Relaxed structures: Ba2AuCuAs2

Films of Ba2AuCuAs2 with (11-20) faces were cut to different thicknesses. Each has the bulk's composition, and bare surfaces. The in-plane lattice was held at the bulk's, and all atoms relaxed.

The (11-20) surface of Ba2AuCuAs2 (P-6m2), 4.4 Å film, relaxed in r2SCAN:
12
Lattice="9.1673 0 0 0 7.7495 0 0 0 15.2093" pbc="T T F"
As 4.584 1.291 6.312
Ba 2.3 3.962 6.454
Ba 6.867 3.962 6.454
As 0 6.432 6.691
Cu 0 0.979 6.861
Au 4.584 6.622 6.855
Cu 0 4.854 8.348
Au 4.584 2.748 8.354
As 0 2.557 8.518
Ba 2.3 0.087 8.756
Ba 6.867 0.087 8.756
As 4.584 5.165 8.897

The (11-20) surface of Ba2AuCuAs2 (P-6m2), 4.4 Å film, relaxed in PBEsol:
12
Lattice="9.0546 0 0 0 7.6507 0 0 0 15.2093" pbc="T T F"
As 4.527 1.261 6.306
Ba 2.271 3.908 6.479
Ba 6.783 3.908 6.479
As 0 6.364 6.668
Cu 0 1.001 6.854
Au 4.527 6.51 6.852
Au 4.527 2.685 8.357
Cu 0 4.826 8.355
As 0 2.538 8.541
Ba 2.271 0.083 8.73
Ba 6.783 0.083 8.73
As 4.527 5.086 8.904

The (11-20) surface of Ba2AuCuAs2 (P-6m2), 6.6 Å film, relaxed in r2SCAN:
18
Lattice="9.1673 0 0 0 7.7495 0 0 0 17.4186" pbc="T T F"
As 4.584 1.487 6.284
Ba 2.288 3.941 6.462
Ba 6.879 3.941 6.462
As 0 6.328 6.552
Au 4.584 6.782 6.775
Cu 0 0.903 7.035
Au 4.584 2.394 8.709
As 0 2.692 8.709
As 4.584 4.998 8.709
Cu 0 5.214 8.709
Ba 2.299 7.716 8.709
Ba 6.868 7.716 8.709
Cu 0 0.903 10.384
Au 4.584 6.782 10.643
As 0 6.328 10.867
Ba 2.288 3.941 10.956
Ba 6.879 3.941 10.956
As 4.584 1.487 11.135

The (11-20) surface of Ba2AuCuAs2 (P-6m2), 6.6 Å film, relaxed in PBEsol:
18
Lattice="9.0546 0 0 0 7.6507 0 0 0 17.4186" pbc="T T F"
As 4.527 1.464 6.306
Ba 2.262 3.892 6.485
Ba 6.792 3.892 6.485
As 0 6.254 6.565
Au 4.527 6.665 6.772
Cu 0 0.917 7.05
Au 4.527 2.36 8.709
As 0 2.686 8.709
As 4.527 4.92 8.709
Cu 0 5.152 8.709
Ba 2.276 7.61 8.709
Ba 6.779 7.61 8.709
Cu 0 0.917 10.369
Au 4.527 6.665 10.646
Ba 2.262 3.892 10.933
Ba 6.792 3.892 10.933
As 0 6.254 10.854
As 4.527 1.464 11.113

The (11-20) surface of Ba2AuCuAs2 (P-6m2), 8.8 Å film, relaxed in r2SCAN:
24
Lattice="9.1673 0 0 0 7.7495 0 0 0 19.6279" pbc="T T F"
As 4.584 1.496 6.247
Ba 2.28 3.949 6.438
Ba 6.888 3.949 6.438
As 0 6.335 6.684
Au 4.584 6.822 6.734
Cu 0 0.917 6.996
Au 4.584 2.444 8.63
As 0 2.628 8.64
As 4.584 5.094 8.621
Cu 0 5.164 8.783
Ba 2.297 7.724 8.768
Ba 6.871 7.724 8.768
Cu 0 1.289 10.845
Ba 2.297 3.85 10.86
Ba 6.871 3.85 10.86
As 4.584 1.219 11.007
Au 4.584 6.319 10.998
As 0 6.503 10.988
Cu 0 4.792 12.631
As 0 2.46 12.944
Au 4.584 2.947 12.894
Ba 2.28 0.074 13.19
Ba 6.888 0.074 13.19
As 4.584 5.37 13.381

The (11-20) surface of Ba2AuCuAs2 (P-6m2), 8.8 Å film, relaxed in PBEsol:
24
Lattice="9.0546 0 0 0 7.6507 0 0 0 19.6279" pbc="T T F"
As 4.527 1.471 6.281
Ba 2.253 3.897 6.482
Ba 6.802 3.897 6.482
As 0 6.251 6.712
Au 4.527 6.71 6.754
Cu 0 0.923 7.015
Au 4.527 2.42 8.647
As 4.527 5.02 8.648
As 0 2.609 8.665
Cu 0 5.102 8.808
Ba 2.268 7.627 8.773
Ba 6.787 7.627 8.773
Cu 0 1.277 10.82
Ba 2.268 3.802 10.855
Ba 6.787 3.802 10.855
As 4.527 1.195 10.98
Au 4.527 6.246 10.981
As 0 6.435 10.963
Cu 0 4.748 12.613
As 0 2.426 12.916
Au 4.527 2.885 12.874
Ba 2.253 0.072 13.146
Ba 6.802 0.072 13.146
As 4.527 5.296 13.347

The (11-20) surface of Ba2AuCuAs2 (P-6m2), 11.0 Å film, relaxed in r2SCAN:
30
Lattice="9.1673 0 0 0 7.7495 0 0 0 21.8372" pbc="T T F"
As 4.584 1.488 6.194
Ba 2.278 3.955 6.428
Ba 6.889 3.955 6.428
As 0 6.344 6.625
Au 4.584 6.814 6.719
Cu 0 0.929 7.012
Au 4.584 2.46 8.563
As 4.584 5.08 8.628
As 0 2.643 8.701
Cu 0 5.183 8.75
Ba 2.288 7.725 8.723
Ba 6.879 7.725 8.723
Cu 0 1.234 10.919
As 4.584 1.324 10.919
Ba 2.288 3.855 10.919
Ba 6.879 3.855 10.919
As 0 6.417 10.919
Au 4.584 6.453 10.919
As 0 2.643 13.137
Cu 0 5.183 13.087
Ba 2.288 7.725 13.114
Ba 6.879 7.725 13.114
As 4.584 5.08 13.209
Au 4.584 2.46 13.274
Cu 0 0.929 14.825
Au 4.584 6.814 15.119
As 0 6.344 15.212
Ba 2.278 3.955 15.409
Ba 6.889 3.955 15.409
As 4.584 1.488 15.643

The (11-20) surface of Ba2AuCuAs2 (P-6m2), 11.0 Å film, relaxed in PBEsol:
30
Lattice="9.0546 0 0 0 7.6507 0 0 0 21.8372" pbc="T T F"
As 4.527 1.469 6.248
Ba 2.252 3.903 6.479
Ba 6.803 3.903 6.479
As 0 6.261 6.659
Au 4.527 6.703 6.743
Cu 0 0.934 7.041
Au 4.527 2.432 8.601
As 0 2.62 8.734
As 4.527 5.011 8.659
Ba 2.258 7.625 8.744
Ba 6.797 7.625 8.744
Cu 0 5.117 8.776
Cu 0 1.231 10.919
As 4.527 1.303 10.919
Ba 2.253 3.808 10.919
Ba 6.801 3.808 10.919
As 0 6.344 10.919
Au 4.527 6.363 10.919
As 0 2.62 13.103
Cu 0 5.117 13.061
Ba 2.258 7.625 13.094
Ba 6.797 7.625 13.094
Au 4.527 2.432 13.236
As 4.527 5.011 13.178
Cu 0 0.934 14.797
Au 4.527 6.703 15.094
As 0 6.261 15.178
Ba 2.252 3.903 15.358
Ba 6.803 3.903 15.358
As 4.527 1.469 15.59
